Computed properties of Y2ZnC (P63/mmc)

Y2ZnC was built from Sc2ZnC (P63/mmc) by replacing Sc by Y.

How was it computed?
r2SCAN: meta-GGA DFT, gave the structure
HSE06: hybrid DFT, relaxed for itself
PBEsol: plane-wave DFT, relaxed for itself

Computing times, on virtual CPUs of a shared AMD EPYC server
Method | k-points | One run
r2SCAN | 14×14×3 | 63 s on 1 CPU
PBEsol | 14×14×3 | 33 s on 1 CPU
r2SCAN+SOC | 14×14×3 | 90 s on 2 CPUs
HSEsol | 11×11×3 | 72 s on 8 CPUs
HSE06 | 11×11×3 | 38 s on 8 CPUs
One run is the wall time to compute the 8-atom cell from scratch, at fixed geometry with those k-points, plus any analysis of its bands, orbitals and charges, which differs between methods.

A machine-learned potential finds that this structure, once disturbed, distorts and gains at least 18 meV per atom. The formation energy's elemental references include diamond-cubic C. HSE06 tends to make a metal's bands too wide and its moments too large, so a GGA is often nearer to measurement. The density of states is a broadened average over interpolated bands, and can be 20% or more from the value at the Fermi level itself.

Where are the atoms?
data_Y2ZnC
_symmetry_space_group_name_H-M 'P63/mmc'
_symmetry_Int_Tables_number 194
_cell_length_a 3.664
_cell_length_b 3.664
_cell_length_c 14.447
_cell_angle_alpha 90
_cell_angle_beta 90
_cell_angle_gamma 120
loop_
_atom_site_label
_atom_site_fract_x
_atom_site_fract_y
_atom_site_fract_z
C1 0 0 0
Y1 0.6667 0.3333 0.0922
Zn1 0.3333 0.6667 0.25

What does the calculation predict?
Property | r2SCAN | HSE06 | PBEsol
Formation energy (eV/atom) | −0.328 | −0.284 | −0.229
Volume per atom (Å³) | 21.00 | 21.82 | 20.24
Bulk modulus (GPa) | n/a | n/a | 69
Density of states at E_F (states/eV per atom) | 0.93 | 0.73 | 0.98
Shear modulus (GPa) | n/a | n/a | 16
Debye temperature from elasticity (K) | n/a | n/a | 218

It has no band gap in r2SCAN, and the states at the Fermi level are mainly Y d. It has none in HSEsol or HSE06 either.

What is known of its stability?
At 0 K, PBEsol finds no imaginary vibration at the zone centre, though the machine-learned potential PET-OMat-S finds a vibration that is very soft or unstable.